Relaxed structures: Ti2SiGeO8

One point defect at a time was put into Ti2SiGeO8: O vacancy (next to 1 Ge, 1 Si and 1 Ti); Ti vacancy. The perfect cell has 36 atoms. Its lattice was held, and the atoms relaxed.

A neutral O vacancy (next to 1 Ge, 1 Si and 1 Ti) in Ti2SiGeO8 (Immm), 36-atom cell, relaxed in r2SCAN:
35
Lattice="0 6.3064 0 0 0 6.3439 8.5317 -3.1532 3.172" pbc="T T T"
Ti 0.007 3.153 0.152
O 0.03 0 1.204
O 2.635 0 1.207
O 2.93 3.153 2.019
Ti 5.671 0 2.907
Ti 2.814 0 2.987
O 4.267 -1.305 3.153
O 1.382 1.288 3.19
O 4.267 1.305 3.153
Ge 1.492 3.153 3.238
Si 4.284 3.153 3.185
Ge 7.095 3.153 3.219
O 1.382 5.018 3.19
O 7.061 -1.256 3.271
O 7.061 1.256 3.271
O 2.949 3.153 4.382
O 5.595 3.153 4.374
O 0.034 3.153 4.471
O 2.655 0 5.12
O 0.017 0 5.188
O 8.478 0 5.258
Ge 4.41 0 5.693
O 7.098 -1.785 6.32
Si 1.404 0 6.344
O 7.098 1.785 6.32
O 1.392 1.852 6.393
O 4.264 1.875 6.36
Ti 2.851 3.153 6.377
Ti 5.644 3.153 6.37
Ti 8.516 3.153 6.355
O 4.264 4.432 6.36
O 1.392 4.454 6.393
Si 7.309 0 6.544
O 5.892 0 7.464
O 5.631 3.153 8.353

A neutral O vacancy (next to 1 Ge, 1 Si and 1 Ti) in Ti2SiGeO8 (Immm), 36-atom cell, relaxed in PBEsol:
35
Lattice="0 6.3217 0 0 0 6.3484 8.5198 -3.1609 3.1742" pbc="T T T"
Ti 0.014 3.161 0.145
O 0.037 0 1.207
O 2.653 0 1.199
O 2.932 3.161 2.018
Ti 5.67 0 2.914
Ti 2.816 0 2.991
O 4.263 -1.301 3.171
O 1.378 1.284 3.183
O 4.263 1.301 3.171
Ge 1.488 3.161 3.237
Si 4.278 3.161 3.193
Ge 7.086 3.161 3.219
O 1.378 5.038 3.183
O 7.051 -1.254 3.277
O 7.051 1.254 3.277
O 2.945 3.161 4.391
O 5.587 3.161 4.384
O 0.03 3.161 4.475
O 2.64 0 5.107
O 0.018 0 5.185
O 8.463 0 5.254
Ge 4.397 0 5.717
O 7.083 -1.792 6.323
Si 1.404 0 6.345
O 7.083 1.792 6.323
O 1.391 1.86 6.398
O 4.259 1.887 6.364
Ti 2.853 3.161 6.382
Ti 5.64 3.161 6.376
Ti 8.506 3.161 6.355
O 4.259 4.434 6.364
O 1.391 4.462 6.398
Si 7.289 0 6.54
O 5.873 0 7.475
O 5.618 3.161 8.357

A neutral Ti vacancy in Ti2SiGeO8 (Immm), 36-atom cell, spin-polarized, relaxed in r2SCAN:
35
Lattice="0 6.3064 0 0 0 6.3439 8.5317 -3.1532 3.172" pbc="T T T"
Ti 0 3.153 0
O 0.094 0 1.065
O 2.786 0 1.183
O 2.937 3.153 1.982
O 4.271 -1.34 3.172
O 7.101 -1.279 3.172
Ti 2.573 0 3.172
Ti 5.567 0 3.172
O 4.271 1.34 3.172
O 7.101 1.279 3.172
O 1.431 1.354 3.172
Ge 1.409 3.153 3.172
Si 4.261 3.153 3.172
Ge 7.054 3.153 3.172
O 1.431 4.952 3.172
O 2.937 3.153 4.362
O 5.623 3.153 4.365
O 8.451 0 5.149
O 2.786 0 5.161
O 5.748 0 5.15
O 0.094 0 5.279
O 7.029 -1.721 6.344
Si 1.501 0 6.344
Ge 4.265 0 6.344
Si 7.133 0 6.344
O 7.029 1.721 6.344
O 1.442 1.841 6.344
O 4.292 1.86 6.344
Ti 2.946 3.153 6.344
Ti 5.924 3.153 6.344
O 4.292 4.446 6.344
O 1.442 4.465 6.344
O 5.748 0 7.537
O 8.451 0 7.539
O 5.623 3.153 8.323

A neutral Ti vacancy in Ti2SiGeO8 (Immm), 36-atom cell, spin-polarized, relaxed in PBEsol:
35
Lattice="0 6.3217 0 0 0 6.3484 8.5198 -3.1609 3.1742" pbc="T T T"
O 0.095 0 1.082
O 2.78 0 1.189
O 2.936 3.161 1.977
O 4.265 -1.342 3.174
O 7.091 -1.275 3.174
Ti 2.573 0 3.174
Ti 5.562 0 3.174
O 4.265 1.342 3.174
O 7.091 1.275 3.174
O 1.428 1.352 3.174
Ge 1.406 3.161 3.174
Si 4.256 3.161 3.174
Ge 7.059 3.161 3.174
O 1.428 4.97 3.174
O 2.936 3.161 4.371
O 5.614 3.161 4.371
O 5.74 0 5.145
O 8.435 0 5.146
O 2.78 0 5.16
O 0.095 0 5.267
O 7.018 -1.73 6.348
Si 1.486 0 6.348
Ge 4.264 0 6.348
Si 7.114 0 6.348
O 7.018 1.73 6.348
O 1.44 1.85 6.348
O 4.284 1.87 6.348
Ti 0.006 3.161 6.348
Ti 2.944 3.161 6.348
Ti 5.921 3.161 6.348
O 1.44 4.472 6.348
O 4.284 4.451 6.348
O 5.74 0 7.552
O 8.435 0 7.551
O 5.614 3.161 8.326
